Relaxed structures: Ta3W13

A uniaxial stress strained Ta3W13 along [010]. Positive strain is tensile. Indices refer to the conventional cell of the ordered crystal (Amm2). On the cubic axes of the simpler crystal in which Ta and W aren't told apart, [010] is of the type <110>. The atoms and the rest of the lattice relaxed, so that the only stress is the imposed one.

Ta3W13 (Amm2), -2% uniaxial strain along [010], relaxed in r2SCAN (VASP):
{"group": "Amm2", "cell": {"a": 6.424, "b": 8.852, "c": 9.102}, "sites": [["Ta", "2a", 0, 0, 0], ["Ta", "4c", 0.2513, 0, 0.7459], ["W", "2a", 0, 0, 0.4947], ["W", "2b", 0.5, 0, 0.4944], ["W", "2b", 0.5, 0, 0.9993], ["W", "4c", 0.2512, 0, 0.2486], ["W", "4d", 0, 0.2479, 0.2471], ["W", "4e", 0.5, 0.2478, 0.247], ["W", "8f", 0.2513, 0.2491, 0.4973]]}

Ta3W13 (Amm2), -2% uniaxial strain along [010], relaxed in PBEsol (VASP):
{"group": "Amm2", "cell": {"a": 6.386, "b": 8.801, "c": 9.052}, "sites": [["Ta", "2a", 0, 0, 0.9997], ["Ta", "4c", 0.2511, 0, 0.7461], ["W", "2a", 0, 0, 0.495], ["W", "2b", 0.5, 0, 0.4947], ["W", "2b", 0.5, 0, 0.999], ["W", "4c", 0.2511, 0, 0.2485], ["W", "4d", 0, 0.2482, 0.2472], ["W", "4e", 0.5, 0.2481, 0.247], ["W", "8f", 0.2511, 0.2492, 0.4973]]}

Ta3W13 (Amm2), -1% uniaxial strain along [010], relaxed in r2SCAN (VASP):
{"group": "Amm2", "cell": {"a": 6.403, "b": 8.943, "c": 9.071}, "sites": [["Ta", "2a", 0, 0, 0], ["Ta", "4c", 0.2513, 0, 0.7459], ["W", "2a", 0, 0, 0.4946], ["W", "2b", 0.5, 0, 0.4944], ["W", "2b", 0.5, 0, 0.9994], ["W", "4c", 0.2512, 0, 0.2486], ["W", "4d", 0, 0.2479, 0.2471], ["W", "4e", 0.5, 0.2477, 0.247], ["W", "8f", 0.2512, 0.249, 0.4973]]}

Ta3W13 (Amm2), -1% uniaxial strain along [010], relaxed in PBEsol (VASP):
{"group": "Amm2", "cell": {"a": 6.366, "b": 8.891, "c": 9.021}, "sites": [["Ta", "2a", 0, 0, 0.9997], ["Ta", "4c", 0.2511, 0, 0.746], ["W", "2a", 0, 0, 0.495], ["W", "2b", 0.5, 0, 0.4948], ["W", "2b", 0.5, 0, 0.9991], ["W", "4c", 0.2511, 0, 0.2485], ["W", "4d", 0, 0.2481, 0.2472], ["W", "4e", 0.5, 0.248, 0.247], ["W", "8f", 0.2511, 0.2492, 0.4973]]}

Ta3W13 (Amm2), +1% uniaxial strain along [010], relaxed in r2SCAN (VASP):
{"group": "Amm2", "cell": {"a": 6.367, "b": 9.123, "c": 9.01}, "sites": [["Ta", "2a", 0, 0, 0.0001], ["Ta", "4c", 0.2514, 0, 0.7459], ["W", "2a", 0, 0, 0.4946], ["W", "2b", 0.5, 0, 0.4945], ["W", "2b", 0.5, 0, 0.9994], ["W", "4c", 0.2512, 0, 0.2486], ["W", "4d", 0, 0.2477, 0.2471], ["W", "4e", 0.5, 0.2475, 0.247], ["W", "8f", 0.2511, 0.2489, 0.4973]]}

Ta3W13 (Amm2), +1% uniaxial strain along [010], relaxed in PBEsol (VASP):
{"group": "Amm2", "cell": {"a": 6.329, "b": 9.071, "c": 8.96}, "sites": [["Ta", "2a", 0, 0, 0.9998], ["Ta", "4c", 0.2512, 0, 0.746], ["W", "2a", 0, 0, 0.495], ["W", "2b", 0.5, 0, 0.4948], ["W", "2b", 0.5, 0, 0.9991], ["W", "4c", 0.2511, 0, 0.2484], ["W", "4d", 0, 0.248, 0.2472], ["W", "4e", 0.5, 0.2478, 0.2471], ["W", "8f", 0.2509, 0.2491, 0.4973]]}

Ta3W13 (Amm2), +2% uniaxial strain along [010], relaxed in r2SCAN (VASP):
{"group": "Amm2", "cell": {"a": 6.352, "b": 9.214, "c": 8.979}, "sites": [["Ta", "2a", 0, 0, 0.0001], ["Ta", "4c", 0.2514, 0, 0.7459], ["W", "2a", 0, 0, 0.4946], ["W", "2b", 0.5, 0, 0.4945], ["W", "2b", 0.5, 0, 0.9994], ["W", "4c", 0.2512, 0, 0.2486], ["W", "4d", 0, 0.2476, 0.2471], ["W", "4e", 0.5, 0.2473, 0.2471], ["W", "8f", 0.251, 0.2488, 0.4973]]}

Ta3W13 (Amm2), +2% uniaxial strain along [010], relaxed in PBEsol (VASP):
{"group": "Amm2", "cell": {"a": 6.314, "b": 9.161, "c": 8.93}, "sites": [["Ta", "2a", 0, 0, 0.9998], ["Ta", "4c", 0.2512, 0, 0.746], ["W", "2a", 0, 0, 0.495], ["W", "2b", 0.5, 0, 0.4948], ["W", "2b", 0.5, 0, 0.9992], ["W", "4c", 0.2511, 0, 0.2484], ["W", "4d", 0, 0.2479, 0.2472], ["W", "4e", 0.5, 0.2476, 0.2471], ["W", "8f", 0.2509, 0.249, 0.4973]]}

Ta3W13 (Amm2), +2% uniaxial strain along [010], other dimensions held, relaxed in r2SCAN (VASP):
{"group": "Amm2", "cell": {"a": 6.384, "b": 9.214, "c": 9.04}, "sites": [["Ta", "2a", 0, 0, 0.0003], ["Ta", "4c", 0.2515, 0, 0.7458], ["W", "2a", 0, 0, 0.4945], ["W", "2b", 0.5, 0, 0.4944], ["W", "2b", 0.5, 0, 0.9995], ["W", "4c", 0.2513, 0, 0.2486], ["W", "4d", 0, 0.2475, 0.2471], ["W", "4e", 0.5, 0.2473, 0.247], ["W", "8f", 0.2511, 0.2488, 0.4973]]}

Ta3W13 (Amm2), +2% uniaxial strain along [010], other dimensions held, relaxed in PBEsol (VASP):
{"group": "Amm2", "cell": {"a": 6.347, "b": 9.161, "c": 8.99}, "sites": [["Ta", "2a", 0, 0, 0.9999], ["Ta", "4c", 0.2512, 0, 0.7459], ["W", "2a", 0, 0, 0.4948], ["W", "2b", 0.5, 0, 0.4947], ["W", "2b", 0.5, 0, 0.9993], ["W", "4c", 0.2511, 0, 0.2485], ["W", "4d", 0, 0.2478, 0.2472], ["W", "4e", 0.5, 0.2476, 0.2471], ["W", "8f", 0.2509, 0.249, 0.4973]]}
